Tetragonal Ti2PtZnSi4 from first principles

This crystal was derived from Hf2PtZnSi4 (P-4m2; itself made from ZrCuSi2 by substitution) by replacing Hf by Ti.

How was it computed?
We optimised the atoms and lattice with plane-wave PBEsol in VASP, keeping the symmetry. For comparison we relaxed it with the machine-learned potential PET-MAD-S 1.6.

Computing times, on virtual CPUs of a shared server
Method | k-points | One run
PBEsol (VASP) | 11×11×5 | 4.3 min on 1 CPU
PET-MAD-S 1.6 | n/a | under 1 s on 1 CPU
One run is the wall time to compute the 8-atom cell from scratch, at fixed geometry with those k-points, plus any analysis of its bands, orbitals and charges, which differs between methods.

The density of states is a broadened average over interpolated bands, and can be 20% or more from the value at the Fermi level itself.

Where are the atoms?
The crystal is tetragonal (P-4m2). Its primitive cell in JSON:
{"lattice_angstrom": [[0.0, -2.5503, -2.5503], [0.0, 2.5503, -2.5503], [8.7076, 0.0, 0.0]], "species": ["Si", "Si", "Si", "Si", "Zn", "Ti", "Ti", "Pt"], "fractional": [[0.5, 0.0, 0.7935], [0.0, 0.5, 0.2065], [0.5, 0.5, 0.5], [0.0, 0.0, 0.5], [0.0, 0.0, 0.0], [0.0, 0.5, 0.724], [0.5, 0.0, 0.276], [0.5, 0.5, 0.0]]}

What is known of its stability?
At 0 K, PET-MAD-S 1.6 finds no imaginary vibration in a supercell of 32 atoms.

What does the calculation predict?
Property | PBEsol | PET-MAD-S 1.6
Formation energy (eV/atom) | −0.624 | −0.536
Volume per atom (Å³) | 14.16 | 14.34
Bulk modulus (GPa) | n/a | 122
Density of states at E_F (states/eV per atom) | 0.36 | n/a

It has no band gap in PBEsol.